Relaxed structures: BaSrScSbO6

In BaSrScSbO6, every Sb atom was replaced by Nb or Ta. Each began in the structure of BaSrScSbO6, and the atoms and the lattice relaxed within its symmetry.

BaSrScSbO6 (Cm), relaxed in r2SCAN:
{"group": "Cm", "cell": {"a": 9.968, "b": 5.758, "c": 5.765, "beta": 125.32}, "sites": [["Ba", "2a", 0.25, 0, 0.75], ["O", "2a", 0.2431, 0.5, 0.7781], ["O", "2a", 0.2566, 0, 0.2351], ["O", "4b", 0.0144, 0.2601, 0.2675], ["O", "4b", 0.4855, 0.2474, 0.7247], ["Sb", "2a", 0.0001, 0.5, 0.5001], ["Sc", "2a", 0.0001, 0, 0.0002], ["Sr", "2a", 0.2502, 0.5, 0.252]]}

BaSrScNbO6 (Cm), relaxed in PBEsol:
{"group": "Cm", "cell": {"a": 9.919, "b": 5.737, "c": 5.752, "beta": 125.38}, "sites": [["Ba", "2a", 0.2499, 0, 0.75], ["Nb", "2a", 0.0001, 0.5, 0.5004], ["O", "2a", 0.2432, 0.5, 0.8], ["O", "2a", 0.2564, 0, 0.2209], ["O", "4b", 0.0245, 0.2624, 0.2741], ["O", "4b", 0.476, 0.2506, 0.712], ["Sc", "2a", 0.4996, 0.5, 0.0005], ["Sr", "2a", 0.2499, 0.5, 0.256]]}

BaSrScTaO6 (Cm), relaxed in PBEsol:
{"group": "Cm", "cell": {"a": 9.925, "b": 5.74, "c": 5.754, "beta": 125.37}, "sites": [["Ba", "2a", 0.25, 0, 0.75], ["O", "2a", 0.2432, 0.5, 0.799], ["O", "2a", 0.2563, 0, 0.2211], ["O", "4b", 0.024, 0.2622, 0.274], ["O", "4b", 0.4763, 0.2504, 0.7127], ["Sc", "2a", 0.4997, 0.5, 0.0004], ["Sr", "2a", 0.25, 0.5, 0.2558], ["Ta", "2a", 0.0001, 0.5, 0.5004]]}
